Relaxed structures: VPO5

The crystal structure of VPO5 was changed from P4/nmm to C2/c or P4/n. The composition was held, and the atoms and the lattice relaxed within each structure's symmetry.

VPO5 (P4/nmm), started as P4/nmm, relaxed in r2SCAN (VASP) (doubtful: two programs disagree under PBEsol):
{"group": "P4/nmm", "origin": 2, "cell": {"a": 6.187, "c": 4.229}, "sites": [["O", "2c", 0.25, 0.25, 0.2522], ["O", "8i", 0.0487, 0.75, 0.2115], ["P", "2a", 0.25, 0.75, 0], ["V", "2c", 0.25, 0.25, 0.8777]]}

VPO5 (P4/nmm), started as P4/nmm, relaxed in PBEsol (Quantum ESPRESSO) (doubtful: two programs disagree under PBEsol):
{"group": "P4/nmm", "origin": 2, "cell": {"a": 6.184, "c": 4.382}, "sites": [["O", "2c", 0.25, 0.25, 0.2434], ["O", "8i", 0.0479, 0.75, 0.2075], ["P", "2a", 0.25, 0.75, 0], ["V", "2c", 0.25, 0.25, 0.8846]]}

VPO5 (P4/nmm), started as P4/nmm, relaxed in BEEF-vdW (VASP):
{"group": "P4/nmm", "origin": 2, "cell": {"a": 6.247, "c": 4.571}, "sites": [["O", "2c", 0.25, 0.25, 0.2365], ["O", "8i", 0.0496, 0.75, 0.199], ["P", "2a", 0.25, 0.75, 0], ["V", "2c", 0.25, 0.25, 0.8904]]}

VPO5 (P4/nmm), started as P4/nmm, relaxed in LAK (VASP):
{"group": "P4/nmm", "origin": 2, "cell": {"a": 6.223, "c": 4.139}, "sites": [["O", "2c", 0.25, 0.25, 0.2607], ["O", "8i", 0.0494, 0.75, 0.2157], ["P", "2a", 0.25, 0.75, 0], ["V", "2c", 0.25, 0.25, 0.8731]]}

VPO5 (P4/nmm), started as P4/nmm, relaxed in HSE06 (VASP) (doubtful: it relaxed to a cell whose proportions differ from the given one's by over 8%):
{"group": "P4/nmm", "origin": 2, "cell": {"a": 6.156, "c": 4.663}, "sites": [["O", "2c", 0.25, 0.25, 0.2275], ["O", "8i", 0.0484, 0.75, 0.1922], ["P", "2a", 0.25, 0.75, 0], ["V", "2c", 0.25, 0.25, 0.8948]]}

VPO5 (P4/nmm), started as P4/nmm, relaxed in LDA+U (SIESTA):
{"group": "P4/nmm", "origin": 2, "cell": {"a": 6.165, "c": 3.953}, "sites": [["O", "2c", 0.25, 0.25, 0.2646], ["O", "8i", 0.0477, 0.75, 0.228], ["P", "2a", 0.25, 0.75, 0], ["V", "2c", 0.25, 0.25, 0.8605]]}

VPO5 (C2/c), unstable to distortion according to a learned potential, relaxed in LAK (VASP):
{"group": "C2/c", "cell": {"a": 7.212, "b": 7.075, "c": 7.033, "beta": 119.3}, "sites": [["O", "4e", 0, 0.0633, 0.75], ["O", "8f", 0.0069, 0.257, 0.4321], ["O", "8f", 0.1957, 0.4911, 0.8442], ["P", "4e", 0, 0.3831, 0.25], ["V", "4a", 0, 0, 0]]}

VPO5 (C2/c), unstable to distortion according to a learned potential, relaxed in HSE06 (VASP):
{"group": "C2/c", "cell": {"a": 7.052, "b": 7.356, "c": 6.932, "beta": 118.29}, "sites": [["O", "4e", 0, 0.0576, 0.25], ["O", "8f", 0.0126, 0.2445, 0.5764], ["O", "8f", 0.1967, 0.4876, 0.856], ["P", "4e", 0, 0.366, 0.75], ["V", "4a", 0, 0, 0]]}

VPO5 (C2/c), unstable to distortion according to a learned potential, relaxed in LDA+U (SIESTA):
{"group": "C2/c", "cell": {"a": 7.167, "b": 6.898, "c": 6.946, "beta": 119.74}, "sites": [["O", "4e", 0, 0.0626, 0.75], ["O", "8f", 0.0145, 0.26, 0.4389], ["O", "8f", 0.1978, 0.4807, 0.8412], ["P", "4e", 0, 0.3892, 0.25], ["V", "4a", 0, 0, 0]]}
